Relaxed structures: AgSnSe2

The amount of Pb in AgSnSe2 was varied, by putting it in place of one Sn atom in cells of 28 and 16 atoms. In each cell the atoms and the lattice relaxed.

Pb substituting for Sn in AgSnSe2 (R-3m), 14.3% Pb, relaxed in PBE (VASP):
{"group": "R-3", "cell": {"a": 10.813, "c": 19.724}, "sites": [["Ag", "3b", 0, 0, 0.5], ["Ag", "18f", 0.0507, 0.8132, 0.1654], ["Pb", "3a", 0, 0, 0], ["Se", "6c", 0, 0, 0.2468], ["Se", "18f", 0.045, 0.8104, 0.4179], ["Se", "18f", 0.0466, 0.7985, 0.9117], ["Sn", "18f", 0.047, 0.8095, 0.6673]]}

Pb substituting for Sn in AgSnSe2 (R-3m), 25% Pb, relaxed in PBE (VASP):
{"group": "R-3m", "cell": {"a": 8.188, "c": 19.755}, "sites": [["Ag", "3b", 0, 0, 0.5], ["Ag", "9d", 0, 0.5, 0.5], ["Pb", "3a", 0, 0, 0], ["Se", "6c", 0, 0, 0.2475], ["Se", "18h", 0.0095, 0.5048, 0.2459], ["Sn", "9e", 0, 0.5, 0]]}
